Crystal record: SrLaSi2 (Cmcm)

SrLaSi2 was derived from BaLaSi2 (Cmcm) by replacing Ba by Sr.

Structure relaxed by r2SCAN in a DFT program. Relaxed separately: the hybrid HSE06 and PBEsol.

Computing times, on virtual CPUs of a shared AMD EPYC server
Method | k-points | One run
r2SCAN | 9×9×6 | 79 s on 1 CPU
PBEsol | 9×9×6 | 61 s on 1 CPU
r2SCAN+D3(BJ) | 9×9×6 | 50 s on 1 CPU
HISS | 7×7×5 | 51 s on 6 CPUs
HSE06 | 7×7×5 | 50 s on 6 CPUs
One run is the wall time to compute the 8-atom cell from scratch, at fixed geometry with those k-points, plus any analysis of its bands, orbitals and charges, which differs between methods.

The resistivity is only the part that phonons cause in a perfect, ordered crystal, by the Boltzmann equation with harmonic phonons and no thermal expansion. In tests, half of 74 compounds measured 1.1 to 2 times r2SCAN's value, or 1.2 to 2.1 times PBEsol's, in part from their defects. A quarter measured more, carbides often several times as much, and a few about a third less than was computed. The mean over directions is the inverse of the mean conductivity, and is near a polycrystal's value. HSE06 tends to make a metal's bands too wide and its moments too large, so a GGA is often nearer to measurement. The density of states is a broadened average over interpolated bands, and can be 20% or more from the value at the Fermi level itself.

The crystal is orthorhombic (Cmcm). Its primitive cell in extended XYZ format, in Å:
8
Lattice="2.3145 -6.9908 0 2.3145 6.9908 0 0 0 6.6854" pbc="T T T"
Si 2.314 -1.182 0.452
Si 2.314 1.182 6.233
Si 2.314 1.182 3.795
Si 2.314 -1.182 2.891
Sr 2.314 -3.851 5.014
Sr 2.314 3.851 1.671
La 2.314 6.307 5.014
La 2.314 -6.307 1.671

Property | r2SCAN | HSE06 | PBEsol
Formation energy (eV/atom) | −0.677 | −0.656 | −0.656
Volume per atom (Å³) | 27.04 | 26.94 | 26.00
Resistivity from phonons at 300 K (mean over directions), in μΩ cm | 46.5 | n/a | 40.7
Bulk modulus (GPa) | n/a | n/a | 53
Density of states at E_F (states/eV per atom) | 0.56 | 0.48 | 0.64
Shear modulus (GPa) | n/a | n/a | 39

It has no band gap in r2SCAN. It has none in HISS or HSE06 either.

At 0 K, r2SCAN finds no imaginary vibration in a supercell of 144 atoms.